Relaxed structures: Sn3Ge5

In Sn3Ge5, every Sn atom was replaced by Si or Pb. Each began in the structure of Sn3Ge5, and the atoms and the lattice relaxed within its symmetry.

Sn3Ge5 (Pmm2), relaxed in OFR2 (VASP):
{"group": "Pmm2", "cell": {"a": 4.206, "b": 8.454, "c": 5.994}, "sites": [["Ge", "1a", 0, 0, 0.9808], ["Ge", "2g", 0, 0.2375, 0.7425], ["Ge", "2h", 0.5, 0.2411, 0.5162], ["Sn", "1b", 0, 0.5, 0.9828], ["Sn", "1c", 0.5, 0, 0.2402], ["Sn", "1d", 0.5, 0.5, 0.2788]]}

Sn3Ge5 (Pmm2), relaxed in LDA (CP2K):
{"group": "Pmm2", "cell": {"a": 4.167, "b": 8.368, "c": 5.931}, "sites": [["Ge", "1a", 0, 0, 0.9816], ["Ge", "2g", 0, 0.2377, 0.7428], ["Ge", "2h", 0.5, 0.2417, 0.5156], ["Sn", "1b", 0, 0.5, 0.9842], ["Sn", "1c", 0.5, 0, 0.2409], ["Sn", "1d", 0.5, 0.5, 0.2765]]}

Si3Ge5 (Pmm2), relaxed in OFR2 (VASP):
{"group": "Pmm2", "cell": {"a": 3.934, "b": 7.872, "c": 5.564}, "sites": [["Ge", "1a", 0, 0, 0.0057], ["Ge", "2g", 0, 0.2536, 0.7527], ["Ge", "2h", 0.5, 0.2517, 0.4945], ["Si", "1b", 0, 0.5, 0.0049], ["Si", "1c", 0.5, 0, 0.2521], ["Si", "1d", 0.5, 0.5, 0.2429]]}

Si3Ge5 (Pmm2), relaxed in HSE06 (our DFT code):
{"group": "Pmm2", "cell": {"a": 3.948, "b": 7.9, "c": 5.584}, "sites": [["Ge", "1a", 0, 0, 0.0059], ["Ge", "2g", 0, 0.2539, 0.7528], ["Ge", "2h", 0.5, 0.252, 0.4943], ["Si", "1b", 0, 0.5, 0.0051], ["Si", "1c", 0.5, 0, 0.2524], ["Si", "1d", 0.5, 0.5, 0.2424]]}

Pb3Ge5 (Pmm2), relaxed in r2SCAN (our DFT code):
{"group": "Pmm2", "cell": {"a": 4.232, "b": 8.773, "c": 6.334}, "sites": [["Ge", "1a", 0, 0, 0.9711], ["Ge", "2g", 0, 0.2293, 0.7402], ["Ge", "2h", 0.5, 0.2359, 0.5224], ["Pb", "1b", 0, 0.5, 0.9687], ["Pb", "1c", 0.5, 0, 0.238], ["Pb", "1d", 0.5, 0.5, 0.297]]}

Pb3Ge5 (Pmm2), relaxed in PBEsol (our DFT code):
{"group": "Pmm2", "cell": {"a": 4.213, "b": 8.748, "c": 6.325}, "sites": [["Ge", "1a", 0, 0, 0.9715], ["Ge", "2g", 0, 0.2294, 0.7402], ["Ge", "2h", 0.5, 0.2355, 0.5225], ["Pb", "1b", 0, 0.5, 0.9674], ["Pb", "1c", 0.5, 0, 0.2383], ["Pb", "1d", 0.5, 0.5, 0.2975]]}

Pb3Ge5 (Pmm2), relaxed in OFR2 (VASP):
{"group": "Pmm2", "cell": {"a": 4.208, "b": 8.718, "c": 6.295}, "sites": [["Ge", "1a", 0, 0, 0.9718], ["Ge", "2g", 0, 0.2296, 0.7405], ["Ge", "2h", 0.5, 0.2365, 0.5222], ["Pb", "1b", 0, 0.5, 0.9682], ["Pb", "1c", 0.5, 0, 0.2387], ["Pb", "1d", 0.5, 0.5, 0.2959]]}

Pb3Ge5 (Pmm2), relaxed in HSE06 (our DFT code):
{"group": "Pmm2", "cell": {"a": 4.242, "b": 8.763, "c": 6.315}, "sites": [["Ge", "1a", 0, 0, 0.9728], ["Ge", "2g", 0, 0.2302, 0.7404], ["Ge", "2h", 0.5, 0.2363, 0.5215], ["Pb", "1b", 0, 0.5, 0.9696], ["Pb", "1c", 0.5, 0, 0.2383], ["Pb", "1d", 0.5, 0.5, 0.2954]]}

Pb3Ge5 (Pmm2), relaxed in LDA (CP2K):
{"group": "Pmm2", "cell": {"a": 4.176, "b": 8.543, "c": 6.109}, "sites": [["Ge", "1a", 0, 0, 0.9754], ["Ge", "2g", 0, 0.2326, 0.7412], ["Ge", "2h", 0.5, 0.2382, 0.5198], ["Pb", "1b", 0, 0.5, 0.9746], ["Pb", "1c", 0.5, 0, 0.2389], ["Pb", "1d", 0.5, 0.5, 0.2892]]}

Pb3Ge5 (Pmm2), held on the lattice of Sn3Ge5, relaxed in r2SCAN (our DFT code):
{"group": "Pmm2", "cell": {"a": 4.237, "b": 8.515, "c": 6.047}, "sites": [["Ge", "1a", 0, 0, 0.9738], ["Ge", "2g", 0, 0.2306, 0.7386], ["Ge", "2h", 0.5, 0.2364, 0.5244], ["Pb", "1b", 0, 0.5, 0.9716], ["Pb", "1c", 0.5, 0, 0.2359], ["Pb", "1d", 0.5, 0.5, 0.2928]]}

Pb3Ge5 (Pmm2), held on the lattice of Sn3Ge5, relaxed in PBEsol (our DFT code):
{"group": "Pmm2", "cell": {"a": 4.219, "b": 8.512, "c": 6.042}, "sites": [["Ge", "1a", 0, 0, 0.9738], ["Ge", "2g", 0, 0.2304, 0.7384], ["Ge", "2h", 0.5, 0.2357, 0.5247], ["Pb", "1b", 0, 0.5, 0.9696], ["Pb", "1c", 0.5, 0, 0.2359], ["Pb", "1d", 0.5, 0.5, 0.2945]]}

Pb3Ge5 (Pmm2), held on the lattice of Sn3Ge5, relaxed in OFR2 (VASP):
{"group": "Pmm2", "cell": {"a": 4.207, "b": 8.454, "c": 5.995}, "sites": [["Ge", "1a", 0, 0, 0.974], ["Ge", "2g", 0, 0.2309, 0.7384], ["Ge", "2h", 0.5, 0.2363, 0.5246], ["Pb", "1b", 0, 0.5, 0.9713], ["Pb", "1c", 0.5, 0, 0.2359], ["Pb", "1d", 0.5, 0.5, 0.2927]]}

Pb3Ge5 (Pmm2), held on the lattice of Sn3Ge5, relaxed in HSE06 (our DFT code):
{"group": "Pmm2", "cell": {"a": 4.239, "b": 8.519, "c": 6.043}, "sites": [["Ge", "1a", 0, 0, 0.975], ["Ge", "2g", 0, 0.2317, 0.7392], ["Ge", "2h", 0.5, 0.2371, 0.5231], ["Pb", "1b", 0, 0.5, 0.9729], ["Pb", "1c", 0.5, 0, 0.2366], ["Pb", "1d", 0.5, 0.5, 0.2908]]}
